Relaxed structures: WIrO4

Films of WIrO4 with (001) faces were cut to different thicknesses. Each has the bulk's composition, and bare surfaces. Indices refer to the conventional cell of the ordered crystal (P21/c). On the tetragonal axes of the simpler crystal in which W and Ir aren't told apart, (001) is of the type {101}. The in-plane lattice was held at the bulk's, and all atoms relaxed.

WIrO4 (P21/c), relaxed in PBEsol (VASP):
{"group": "P2_1/c", "cell": {"a": 5.57, "b": 4.617, "c": 5.605, "beta": 112.64}, "sites": [["Ir", "2a", 0, 0, 0], ["O", "4e", 0.1657, 0.6917, 0.8589], ["O", "4e", 0.3543, 0.2045, 0.1635], ["W", "2d", 0.5, 0, 0.5]]}

The (001) surface of WIrO4 (P21/c), 5.2 Å film, relaxed in PBEsol (VASP):
12
Lattice="5.57 0 0 0 4.6178 0 0 0 17.2797" pbc="T T F"
O 3.487 3.611 6.529
O 0.758 3.459 6.83
Ir 4.781 2.374 7.249
O 3.179 1.31 7.368
W 2.219 4.35 7.641
O 0.563 1.058 8.035
O 1.795 3.367 9.245
W 0.139 2.041 9.639
O 4.749 3.619 9.912
Ir 3.147 0.065 10.03
O 1.6 1.15 10.45
O 4.441 1.302 10.751

The (001) surface of WIrO4 (P21/c), 7.8 Å film, relaxed in PBEsol (VASP):
18
Lattice="5.57 0 0 0 4.6178 0 0 0 19.8679" pbc="T T F"
O 2.957 3.192 6.682
O 0.259 3.541 6.819
Ir 4.526 2.191 7.257
W 1.761 4.428 7.31
O 3.322 0.836 8.064
O 0.581 1.304 8.187
O 1.85 3.665 9.089
O 4.725 3.28 9.434
Ir 3.429 0 9.934
W 0.644 2.309 9.934
O 2.132 1.338 10.434
O 5.008 0.953 10.779
O 0.707 3.314 11.681
O 3.536 3.782 11.804
W 5.097 0.19 12.558
Ir 2.332 2.427 12.611
O 1.029 1.077 13.048
O 3.9 1.426 13.186

The (001) surface of WIrO4 (P21/c), 10.4 Å film, relaxed in PBEsol (VASP):
24
Lattice="5.57 0 0 0 4.6178 0 0 0 22.456" pbc="T T F"
O 0.87 3.556 6.707
O 3.551 3.291 6.781
Ir 5.099 2.269 7.41
W 2.279 4.374 7.51
O 3.677 1.05 8.082
O 0.982 1.173 8.267
O 1.978 3.567 9.176
O 4.736 3.425 9.516
W 0.568 2.29 9.82
Ir 3.459 0.136 9.977
O 2.193 1.54 10.663
O 5.018 1.035 10.837
O 0.77 3.344 11.619
O 3.594 3.849 11.793
Ir 2.328 2.445 12.479
W 5.219 4.599 12.636
O 1.051 1.116 12.94
O 3.809 1.258 13.281
O 4.805 3.482 14.189
O 2.11 3.359 14.374
W 3.509 2.065 14.946
Ir 0.688 4.578 15.047
O 2.236 0.982 15.675
O 4.917 1.247 15.749
